Relaxed structures: VMn2Al5

One point defect at a time was put into VMn2Al5: Al vacancy (next to 8 Al and 4 V); V vacancy; H interstitial. The perfect cell has 32 atoms. Its lattice was held, and the atoms relaxed.

VMn2Al5 (I4/mmm), spin-polarized, relaxed in r2SCAN (doubtful):
{"group": "I4/mmm", "cell": {"a": 3.847, "c": 15.174}, "sites": [["Al", "2b", 0, 0, 0.5], ["Al", "8g", 0, 0.5, 0.1325], ["Mn", "4e", 0, 0, 0.2463], ["V", "2a", 0, 0, 0]]}

A neutral Al vacancy (next to 8 Al and 4 V) in VMn2Al5 (I4/mmm), 32-atom cell, spin-polarized, relaxed in r2SCAN (doubtful):
{"group": "C2/m", "cell": {"a": 10.881, "b": 10.881, "c": 8.06, "beta": 109.72}, "sites": [["Al", "2b", 0, 0.5, 0], ["Al", "4e", 0.25, 0.25, 0], ["Al", "8j", 0.0585, 0.3747, 0.7346], ["Al", "8j", 0.0598, 0.1232, 0.7445], ["Al", "8j", 0.1871, 0.1236, 0.2556], ["Al", "8j", 0.1916, 0.3751, 0.2651], ["Mn", "4i", 0.1257, 0, 0.5084], ["Mn", "4i", 0.1297, 0.5, 0.5126], ["Mn", "8j", 0.1225, 0.2486, 0.4898], ["V", "4g", 0, 0.2563, 0], ["V", "4i", 0.2433, 0.5, 0.9991]]}

A neutral Al vacancy (next to 8 Al and 4 V) in VMn2Al5 (I4/mmm), 32-atom cell, spin-polarized, relaxed in PBEsol:
{"group": "C2/m", "cell": {"a": 10.788, "b": 10.788, "c": 7.95, "beta": 109.83}, "sites": [["Al", "2b", 0, 0.5, 0], ["Al", "4e", 0.25, 0.25, 0], ["Al", "8j", 0.0566, 0.3747, 0.7273], ["Al", "8j", 0.0582, 0.123, 0.7386], ["Al", "8j", 0.1884, 0.1235, 0.2617], ["Al", "8j", 0.1934, 0.3752, 0.2722], ["Mn", "4i", 0.125, 0, 0.5062], ["Mn", "4i", 0.1298, 0.5, 0.512], ["Mn", "8j", 0.1226, 0.2483, 0.4906], ["V", "4g", 0, 0.2569, 0], ["V", "4i", 0.2427, 0.5, 0.9987]]}

A neutral V vacancy in VMn2Al5 (I4/mmm), 32-atom cell, spin-polarized, relaxed in r2SCAN (doubtful):
{"group": "C2/m", "cell": {"a": 10.881, "b": 10.881, "c": 8.06, "beta": 109.72}, "sites": [["Al", "4g", 0, 0.2481, 0], ["Al", "4i", 0.2476, 0, 0.0003], ["Al", "8j", 0.0597, 0.3746, 0.7377], ["Al", "8j", 0.0601, 0.1255, 0.7349], ["Al", "8j", 0.1916, 0.3751, 0.2629], ["Al", "8j", 0.1922, 0.1259, 0.265], ["Mn", "4i", 0.122, 0.5, 0.4896], ["Mn", "4i", 0.1227, 0, 0.4899], ["Mn", "8j", 0.1266, 0.2501, 0.5068], ["V", "2b", 0, 0.5, 0], ["V", "4e", 0.25, 0.25, 0]]}

A neutral V vacancy in VMn2Al5 (I4/mmm), 32-atom cell, spin-polarized, relaxed in PBEsol:
{"group": "C2/m", "cell": {"a": 10.788, "b": 10.788, "c": 7.95, "beta": 109.83}, "sites": [["Al", "4g", 0, 0.2476, 0], ["Al", "4i", 0.2474, 0, 0.9999], ["Al", "8j", 0.0577, 0.3744, 0.7297], ["Al", "8j", 0.0582, 0.1258, 0.7272], ["Al", "8j", 0.1932, 0.3749, 0.27], ["Al", "8j", 0.1945, 0.1261, 0.2731], ["Mn", "4i", 0.1224, 0.5, 0.4902], ["Mn", "4i", 0.123, 0, 0.4916], ["Mn", "8j", 0.1262, 0.2499, 0.5049], ["V", "2b", 0, 0.5, 0], ["V", "4e", 0.25, 0.25, 0]]}

A neutral H interstitial in VMn2Al5 (I4/mmm), 32-atom cell, spin-polarized, relaxed in r2SCAN (doubtful):
33
Lattice="0 7.6938 0 7.6938 0 0 -1.9234 -1.9234 -7.5868" pbc="T T T"
V 1.977 1.919 -7.574
Al 0.04 3.847 -7.565
Al 3.908 5.774 -5.703
Al 1.982 0.001 -5.58
Al 5.829 0.001 -5.583
Al 0.056 1.921 -5.567
Al 3.907 1.921 -5.574
Al 1.982 3.846 -5.579
Al 5.829 3.846 -5.575
Al 0.056 5.773 -5.569
Mn 1.988 1.923 -3.847
Mn 5.822 1.921 -3.843
Mn 3.903 3.869 -3.75
Mn 2.004 5.77 -3.844
H 3.902 5.773 -3.795
Mn 5.806 5.772 -3.84
Mn 0.058 -0.007 -3.743
Mn 3.905 -0.023 -3.746
Mn 0.06 3.853 -3.747
Al 1.981 0 -2.01
Al 5.83 -0.001 -2.01
Al 0.061 1.925 -2.023
Al 3.902 1.926 -2.021
Al 1.981 3.846 -2.007
Al 5.83 3.847 -2.015
Al 0.061 5.769 -2.016
Al 3.901 5.768 -1.887
V 0.063 0.005 -0.016
V 3.9 0.005 -0.001
Al 1.981 1.924 -0.001
Al 5.829 1.941 -0.024
V 0.064 3.842 -0.001
Al 5.848 5.751 -0.001

A neutral H interstitial in VMn2Al5 (I4/mmm), 32-atom cell, spin-polarized, relaxed in PBEsol:
33
Lattice="0 7.6285 0 7.6285 0 0 -1.9071 -1.9071 -7.4788" pbc="T T T"
V 1.959 1.901 -7.458
Al 0.037 3.814 -7.452
Al 3.876 5.726 -5.603
Al 1.964 -0.001 -5.451
Al 5.781 -0.001 -5.454
Al 0.056 1.905 -5.436
Al 3.874 1.904 -5.443
Al 1.965 3.815 -5.45
Al 5.78 3.815 -5.445
Al 0.055 5.724 -5.435
Mn 1.972 1.907 -3.789
Mn 5.772 1.906 -3.785
Mn 1.998 5.721 -3.781
Mn 5.746 5.722 -3.777
Mn 0.057 -0.007 -3.693
Mn 3.872 -0.034 -3.701
Mn 0.059 3.822 -3.697
Mn 3.871 3.848 -3.705
H 3.872 5.722 -3.741
Al 1.966 0.001 -2.03
Al 5.778 0 -2.032
Al 0.06 1.909 -2.045
Al 3.869 1.91 -2.047
Al 1.966 3.813 -2.028
Al 5.779 3.813 -2.037
Al 0.061 5.719 -2.039
Al 3.868 5.718 -1.878
V 0.064 0.006 -0.024
V 3.865 0.007 -0.001
Al 1.965 1.908 -0.001
Al 5.779 1.928 -0.029
V 0.064 3.808 -0.001
Al 5.801 5.699 -0.001
